Relaxed structures: FePt2Ni

In FePt2Ni, a fraction x of the Ni atoms was replaced by Mn. Every composition used one cell of 12 atoms with 3 of these sites, and the atoms and the lattice relaxed.

FePt2Ni (C2/m), spin-polarized, relaxed in PBEsol:
{"group": "C2/m", "cell": {"a": 5.376, "b": 7.275, "c": 2.694, "beta": 90.05}, "sites": [["Fe", "2a", 0, 0, 0], ["Ni", "2b", 0, 0.5, 0], ["Pt", "4f", 0.25, 0.25, 0.5]]}

FePt2Ni (started in C2/m), spin-polarized, relaxed in r2SCAN:
{"group": "Cmmm", "cell": {"a": 5.439, "b": 7.261, "c": 2.743}, "sites": [["Fe", "2a", 0, 0, 0], ["Ni", "2b", 0, 0.5, 0], ["Pt", "4f", 0.25, 0.25, 0.5]]}

Fe3Pt6MnNi2 (C2/m), spin-polarized, not the ground state, relaxed in r2SCAN:
{"group": "C2/m", "cell": {"a": 7.785, "b": 7.299, "c": 6.164, "beta": 108.58}, "sites": [["Fe", "2d", 0, 0.5, 0.5], ["Fe", "4i", 0.1591, 0, 0.1478], ["Mn", "2c", 0, 0, 0.5], ["Ni", "4i", 0.1739, 0.5, 0.1743], ["Pt", "4f", 0.25, 0.25, 0.5], ["Pt", "8j", 0.0822, 0.2594, 0.8352]]}

Fe3Pt6MnNi2 (C2/m), spin-polarized, not the ground state, relaxed in HSE06:
{"group": "C2/m", "cell": {"a": 7.992, "b": 7.197, "c": 6.243, "beta": 109.04}, "sites": [["Fe", "2d", 0, 0.5, 0.5], ["Fe", "4i", 0.1521, 0, 0.1435], ["Mn", "2c", 0, 0, 0.5], ["Ni", "4i", 0.1801, 0.5, 0.1782], ["Pt", "4f", 0.25, 0.25, 0.5], ["Pt", "8j", 0.083, 0.2642, 0.8366]]}

Fe3Pt6MnNi2 (C2/m), spin-polarized, not the ground state, relaxed in HISS (doubtful: it relaxed to a cell whose proportions differ from the given one's by over 8%):
{"group": "C2/m", "cell": {"a": 8.174, "b": 7.101, "c": 6.26, "beta": 108.77}, "sites": [["Fe", "2d", 0, 0.5, 0.5], ["Fe", "4i", 0.1647, 0, 0.1542], ["Mn", "2c", 0, 0, 0.5], ["Ni", "4i", 0.1703, 0.5, 0.175], ["Pt", "4f", 0.25, 0.25, 0.5], ["Pt", "8j", 0.0833, 0.2572, 0.8356]]}

FePt2Mn (C2/m), spin-polarized, relaxed in PBEsol:
{"group": "C2/m", "cell": {"a": 5.452, "b": 7.356, "c": 2.736, "beta": 90.19}, "sites": [["Fe", "2a", 0, 0, 0], ["Mn", "2b", 0, 0.5, 0], ["Pt", "4f", 0.25, 0.25, 0.5]]}

FePt2Mn (C2/m), spin-polarized, relaxed in r2SCAN:
{"group": "C2/m", "cell": {"a": 5.711, "b": 7.168, "c": 2.833, "beta": 90.21}, "sites": [["Fe", "2a", 0, 0, 0], ["Mn", "2b", 0, 0.5, 0], ["Pt", "4f", 0.25, 0.25, 0.5]]}
